Relaxed structures: SrSc2ZrO6

One point defect at a time was put into SrSc2ZrO6: O vacancy (site 4 of 4); Sc vacancy; Sc interstitial. The perfect cell has 40 atoms. Its lattice was held, and the atoms relaxed.

A neutral O vacancy (site 4 of 4) in SrSc2ZrO6 (Pmc21), 40-atom cell, relaxed in PBEsol:
39
Lattice="0 5.3318 5.5952 0 -5.3318 5.5952 8.067 0 0" pbc="T T T"
O 1.933 -0.55 0.953
O 6.133 -0.55 0.953
O 4.033 -0.535 2.451
Sr 0 1.274 2.689
Sc 2.1 -1.254 2.883
Sc 5.967 -1.254 2.883
O 0 -1.486 3.063
Zr 4.033 1.402 3.239
O 2.055 0.573 3.745
O 6.012 0.573 3.745
O 2.771 -2.406 4.516
O 5.296 -2.406 4.516
O 2.732 3 4.542
O 5.335 3 4.542
O 4.033 -4.828 5.249
Sr 0 4.011 5.412
Sc 2.083 -4.095 5.644
Sc 5.984 -4.095 5.644
Sr 0 -1.326 5.58
Sc 2.106 1.302 5.657
Sc 5.961 1.302 5.657
O 0 -3.786 5.758
O 0 1.54 5.777
Zr 4.033 -1.485 6.059
Zr 4.033 3.896 6.054
O 2.074 -0.536 6.447
O 5.993 -0.536 6.447
O 2.746 -2.955 7.309
O 5.321 -2.955 7.309
O 2.753 2.378 7.345
O 5.314 2.378 7.345
O 4.033 -0.557 8.081
Sr 0 1.41 8.313
Sc 2.094 -1.264 8.419
Sc 5.973 -1.264 8.419
O 0 -1.569 8.458
Zr 4.033 1.389 8.839
O 1.943 0.533 9.306
O 6.124 0.533 9.306

A neutral Sc vacancy in SrSc2ZrO6 (Pmc21), 40-atom cell, spin-polarized, relaxed in PBEsol:
39
Lattice="0 5.3318 5.5952 0 -5.3318 5.5952 8.067 0 0" pbc="T T T"
O 1.995 -0.628 0.869
O 6.07 -0.556 0.907
O 4.022 -0.575 2.503
Sc 2.021 -1.288 2.828
Sr 0.124 1.591 2.758
Sc 6.03 -1.241 2.866
O 8.062 -1.673 2.964
Zr 3.989 1.396 3.193
O 1.954 0.517 3.739
O 6.168 0.597 3.666
O 2.645 -2.391 4.522
O 5.182 2.942 4.517
O 5.251 -2.333 4.55
O 3.018 2.837 4.575
O 4.071 0.443 5.203
O 4.038 -4.795 5.267
Sr 0.045 -1.366 5.476
Sr 8.059 3.977 5.513
Sc 5.962 1.215 5.622
Sc 2.088 -4.116 5.693
Sc 5.976 -4.051 5.67
Sc 2.171 1.234 5.677
O 0.04 1.533 5.717
O 8.057 -3.815 5.811
Zr 3.935 -1.472 6.132
Zr 4.048 3.95 6.121
O 2.021 -0.577 6.5
O 6.144 -0.522 6.566
O 2.775 -3.096 7.263
O 5.265 -2.912 7.322
O 2.788 2.394 7.321
O 5.325 2.4 7.289
O 4.005 -0.353 7.92
Sr 0.025 1.092 8.192
Sc 5.894 -1.221 8.48
O 7.804 -1.459 8.723
Zr 4.065 1.509 8.868
O 6.03 0.624 9.304
O 2.089 0.785 9.254

A neutral Sc interstitial in SrSc2ZrO6 (Pmc21), 40-atom cell, spin-polarized, relaxed in PBEsol:
41
Lattice="0 5.3318 5.5952 0 -5.3318 5.5952 8.067 0 0" pbc="T T T"
O 2 -0.532 0.828
O 6.059 -0.538 0.862
O 4.019 -0.455 2.414
Sr 7.924 1.301 2.474
O 8.018 -1.228 2.643
Sc 5.886 -1.183 2.782
Sc 2.137 -1.032 2.781
Zr 4.122 1.485 3.388
O 6.177 0.441 3.927
O 1.688 0.51 3.925
O 5.312 -2.475 4.394
O 2.632 -2.367 4.445
O 2.797 2.794 4.707
O 5.448 2.824 4.698
Sr 8.056 -1.081 5.029
O 3.985 0.346 5.282
Sc 6.029 -4.105 5.515
O 0.041 -3.57 5.648
Sr 8.041 3.793 5.56
Sc 2.094 -4.051 5.653
Sc 2.115 1.107 5.825
Sc 5.873 1.133 5.872
Zr 4.034 3.93 6.022
Zr 4.077 -1.62 6.063
O 7.982 1.336 6.327
O 6.27 -0.801 6.6
O 1.692 -0.718 6.667
O 2.797 -3.089 7.331
O 5.15 2.423 7.335
O 5.453 -3.125 7.357
O 2.545 2.42 7.405
Sc 7.935 -0.41 7.737
O 4.033 -0.267 7.82
Sc 2.412 -1.421 8.581
Sc 5.608 -1.399 8.579
Sr 0.254 1.941 8.745
O 0.284 -1.928 8.837
Zr 3.851 1.543 8.79
O 6.653 0.315 9.237
O 1.885 0.439 9.274
O 4.105 0.431 10.607
